Relaxed structures: In2AlN3

A uniaxial stress strained In2AlN3 along [0001]. Positive strain is tensile. Indices refer to the conventional cell of the ordered crystal (P-3m1). The atoms and the rest of the lattice relaxed, so that the only stress is the imposed one.

In2AlN3 (P-3m1), -2.4% uniaxial strain along [0001], relaxed in PBEsol (Quantum ESPRESSO):
{"group": "P-3m1", "cell": {"a": 3.164, "c": 7.611}, "sites": [["Al", "1a", 0, 0, 0], ["In", "2d", "1/3", "2/3", 0.6768], ["N", "1b", 0, 0, 0.5], ["N", "2d", "1/3", "2/3", 0.1405]]}

In2AlN3 (P-3m1), -1.2% uniaxial strain along [0001], relaxed in PBEsol (Quantum ESPRESSO):
{"group": "P-3m1", "cell": {"a": 3.155, "c": 7.705}, "sites": [["Al", "1a", 0, 0, 0], ["In", "2d", "1/3", "2/3", 0.6767], ["N", "1b", 0, 0, 0.5], ["N", "2d", "1/3", "2/3", 0.1405]]}

In2AlN3 (P-3m1), +1.2% uniaxial strain along [0001], relaxed in PBEsol (Quantum ESPRESSO):
{"group": "P-3m1", "cell": {"a": 3.141, "c": 7.892}, "sites": [["Al", "1a", 0, 0, 0], ["In", "2d", "1/3", "2/3", 0.6767], ["N", "1b", 0, 0, 0.5], ["N", "2d", "1/3", "2/3", 0.1403]]}

In2AlN3 (P-3m1), +2.4% uniaxial strain along [0001], relaxed in PBEsol (Quantum ESPRESSO):
{"group": "P-3m1", "cell": {"a": 3.134, "c": 7.986}, "sites": [["Al", "1a", 0, 0, 0], ["In", "2d", "1/3", "2/3", 0.6767], ["N", "1b", 0, 0, 0.5], ["N", "2d", "1/3", "2/3", 0.1402]]}

In2AlN3 (P-3m1), +2.4% uniaxial strain along [0001], relaxed in PBE (VASP):
{"group": "P-3m1", "cell": {"a": 3.166, "c": 8.066}, "sites": [["Al", "1a", 0, 0, 0], ["In", "2d", "1/3", "2/3", 0.6768], ["N", "1b", 0, 0, 0.5], ["N", "2d", "1/3", "2/3", 0.1395]]}

In2AlN3 (P-3m1), +2.4% uniaxial strain along [0001], other dimensions held, relaxed in PBEsol (Quantum ESPRESSO):
{"group": "P-3m1", "cell": {"a": 3.148, "c": 7.986}, "sites": [["Al", "1a", 0, 0, 0], ["In", "2d", "1/3", "2/3", 0.6767], ["N", "1b", 0, 0, 0.5], ["N", "2d", "1/3", "2/3", 0.1403]]}
